Trigonal Sr3IrFeO6 from first principles

The starting structure is that of Sr3CuIrO6 (C2/c), with Cu replaced by Fe.

VASP relaxed the atoms and the lattice in PBE+U, with PBE PAW potentials (O, Fe_pv, Sr_sv, Ir), a 520 eV cutoff, Gaussian smearing of 0.05 eV, U = 5.3 eV on Fe d and 4×4×4 k-points along the computed cell's own vectors. r2SCAN was run once at that geometry, with no U, from the same starting spins. The spins are collinear and spin–orbit coupling is left out, so no moment has an orbital part. An atom's moment is the part within a sphere round it, so the atoms' moments needn't add up to the cell's. In a test, such moments on V to Ni lay typically 0.2 to 0.4 μB from measured ordered moments. In a test, a search of spin orders like the one below ended with antiparallel spins for three in four known antiferromagnets, and with parallel ones for seven in eight ferromagnets.

Computing times, on virtual CPUs of a shared Intel Xeon server
Method | k-points | Work | Runs | Total CPU time
PBE+U (VASP) | 4×4×4 | 1 cell of 22 atoms, relaxed | 6 | 1.8 h
r2SCAN (VASP) | 4×4×4 | 1 cell of 22 atoms, fixed geometry | 1 | 42 min
A total includes any relaxation, mostly from another method's geometry, and further runs for band edges, spin states, other properties or references, whose cells and meshes can differ.

The PBE+U formation energy is against the pure elements, each relaxed by the same method but with no U on Fe. It includes the fitted corrections of Wang et al. (2021) that the Materials Project uses: −0.687 eV for each O and −2.256 eV for each Fe. In a test on known compounds, such values lay typically 0.05 eV per atom from measured enthalpies, and over 0.18 in one case of ten. It doesn't show whether the crystal is stable against other compounds.

Property | Method and value
Net spin moment of the 22-atom cell | PBE+U gives 0.00 μB, r2SCAN gives 0.00 μB
Formation energy | PBE+U gives −2.388 eV/atom
Volume | PBE+U gives 13.83 Å³ per atom

In PBE+U the state given has antiparallel spins that cancel, and a gap at the computed k-points. Its spins started with sizes of 5 μB on Fe. The crystal was first relaxed from a start with parallel spins, and one other pattern of signs was then tried at that geometry. That lay 2 meV per atom of Fe below the first state, so it was relaxed in its turn and is the one given. The first had parallel spins, with a net moment of 10.00 μB for this cell. So small a difference leaves the true order open. The relaxation kept the symmetry of the atoms and their starting spins. Any distortions of under 0.02 Å were then averaged out. The crystal started in the space group C2/c and ended in R-3c. That change may belong to this one state at 0 K, and need not be seen in a sample.

The crystal is trigonal (R-3c). Its 22-atom cell in JSON:
{"lattice_angstrom": [[4.6791, -4.8363, -0.0684], [4.6791, 4.8363, -0.0684], [-0.2205, 0.0, 6.726]], "species": ["O", "O", "O", "O", "O", "O", "O", "O", "O", "O", "O", "O", "Fe", "Fe", "Sr", "Sr", "Sr", "Sr", "Sr", "Sr", "Ir", "Ir"], "fractional": [[0.104, 0.7916, 0.4713], [0.2084, 0.896, 0.0287], [0.896, 0.2084, 0.5287], [0.7916, 0.104, 0.9713], [0.9713, 0.604, 0.7916], [0.396, 0.0287, 0.7084], [0.0287, 0.396, 0.2084], [0.604, 0.9713, 0.2916], [0.2916, 0.4713, 0.604], [0.5287, 0.7084, 0.896], [0.7084, 0.5287, 0.396], [0.4713, 0.2916, 0.104], [0.25, 0.75, 0.75], [0.75, 0.25, 0.25], [0.3818, 0.6182, 0.25], [0.6182, 0.3818, 0.75], [0.25, 0.1182, 0.3818], [0.8818, 0.75, 0.1182], [0.75, 0.8818, 0.6182], [0.1182, 0.25, 0.8818], [0.5, 0.0, 0.0], [0.0, 0.5, 0.5]]}

Spin moments in μB, in the same order of atoms:
PBE+U: 0.09 0.09 −0.09 −0.09 0.09 0.09 −0.09 −0.09 0.09 0.09 −0.09 −0.09 4.18 −4.18 0.00 0.00 0.00 0.00 0.00 0.00 0.00 0.00
r2SCAN: 0.12 0.12 −0.12 −0.12 0.12 0.12 −0.12 −0.12 0.12 0.12 −0.12 −0.12 4.00 −4.00 0.00 0.00 0.00 0.00 0.00 0.00 0.00 0.00